Trigonal K3NaCuCl6 from first principles

K3NaCuCl6 was modelled from K3NaFeCl6 (R-3m) by replacing Fe by Cu.

Method
VASP relaxed the cell in r2SCAN, with PBE PAW potentials (Na_pv, Cl, K_sv, Cu), a 500 eV cutoff, Gaussian smearing of 0.1 eV. That geometry also served for LDA (GPAW). A copy was also relaxed with PBEsol (VASP) and the machine-learned potential PET-OMat-S.

Computing times, on virtual CPUs of a shared Intel Xeon server
Method | k-points | One run
r2SCAN (VASP) | 6×6×6 | not given
r2SCAN (GPAW) | 6×6×6 | 9.7 min on 8 CPUs
PBEsol (VASP) | 6×6×6 | not given
LDA (GPAW) | 6×6×6 | 3.4 min on 8 CPUs
SCAN (VASP) | 6×6×6 | not given
HSE06 (VASP) | 3×3×3 | not given
PET-OMat-S | n/a | under 1 s on 1 CPU
One run is the wall time to compute the 11-atom cell from scratch, at fixed geometry with those k-points, plus any analysis of its bands, orbitals and charges, which differs between methods.

A machine-learned potential finds that this structure, once disturbed, distorts and gains at least 9 meV per atom. The density of states is a broadened average over interpolated bands, and can be 20% or more from the value at the Fermi level itself. Bulk K3NaCuCl6 was computed with parallel spins. At its relaxed geometry under PBEsol, one antiparallel start ends within 15 meV per magnetic atom, so the true order is left open. A review of the runs doubts the band gap from HSE06 (VASP), as the run may have ended in a false, metastable or unconverged electronic or spin state.

Structure
The crystal is trigonal, R-3m (No. 166, hexagonal axes), with a = 12.588 Å, c = 6.751 Å. Its sites are Na 3a (0, 0, 0); Cl 18h (0.1834, 0.0917, 0.283); K 9e (0, 1/2, 0); Cu 3b (0, 0, 1/2).

Properties
Property | Method and value
Formation energy (eV/atom) | r2SCAN gives −1.730, PBEsol gives −1.520, PET-OMat-S gives −1.641
Spin moment per atom (μB) | r2SCAN gives 0.09, PBEsol gives 0.09, LDA gives 0.07
Volume per atom (Å³) | r2SCAN gives 28.08, PBEsol gives 27.56, PET-OMat-S gives 29.51
Density of states within 0.4 eV of E_F (states/eV per atom) | r2SCAN gives 0.24, PBEsol gives 0.29, LDA gives 0.35

It has no band gap in r2SCAN, and the states at the Fermi level are mainly Cu d and Cl p.

Stability
At 0 K, PET-OMat-S finds almost no stiffness against one strain.